Relaxed structures: Na3LiS4

Biaxial strain was applied to Na3LiS4 in the (0001) plane. Positive strain is tensile. The atoms and the rest of the lattice relaxed, so that the only stress is the imposed one.

Na3LiS4 (P-3m1), -2.4% biaxial strain in the (0001) plane, relaxed in PBEsol (VASP):
{"group": "P-3m1", "cell": {"a": 4.27, "c": 9.851}, "sites": [["Li", "1b", 0, 0, 0.5], ["Na", "1a", 0, 0, 0], ["Na", "2d", "1/3", "2/3", 0.261], ["S", "2d", "1/3", "2/3", 0.6279], ["S", "2d", "1/3", "2/3", 0.8486]]}

Na3LiS4 (P-3m1), -1.2% biaxial strain in the (0001) plane, relaxed in PBEsol (VASP):
{"group": "P-3m1", "cell": {"a": 4.322, "c": 9.81}, "sites": [["Li", "1b", 0, 0, 0.5], ["Na", "1a", 0, 0, 0], ["Na", "2d", "1/3", "2/3", 0.2606], ["S", "2d", "1/3", "2/3", 0.6282], ["S", "2d", "1/3", "2/3", 0.8495]]}

Na3LiS4 (P-3m1), +1.2% biaxial strain in the (0001) plane, relaxed in PBEsol (VASP):
{"group": "P-3m1", "cell": {"a": 4.427, "c": 9.734}, "sites": [["Li", "1b", 0, 0, 0.5], ["Na", "1a", 0, 0, 0], ["Na", "2d", "1/3", "2/3", 0.2598], ["S", "2d", "1/3", "2/3", 0.6288], ["S", "2d", "1/3", "2/3", 0.8514]]}

Na3LiS4 (P-3m1), +2.4% biaxial strain in the (0001) plane, relaxed in PBEsol (VASP):
{"group": "P-3m1", "cell": {"a": 4.479, "c": 9.699}, "sites": [["Li", "1b", 0, 0, 0.5], ["Na", "1a", 0, 0, 0], ["Na", "2d", "1/3", "2/3", 0.2596], ["S", "2d", "1/3", "2/3", 0.629], ["S", "2d", "1/3", "2/3", 0.8523]]}

Na3LiS4 (P-3m1), +2.4% biaxial strain in the (0001) plane, other dimensions held, relaxed in PBEsol (VASP):
{"group": "P-3m1", "cell": {"a": 4.479, "c": 9.772}, "sites": [["Li", "1b", 0, 0, 0.5], ["Na", "1a", 0, 0, 0], ["Na", "2d", "1/3", "2/3", 0.26], ["S", "2d", "1/3", "2/3", 0.6294], ["S", "2d", "1/3", "2/3", 0.8511]]}
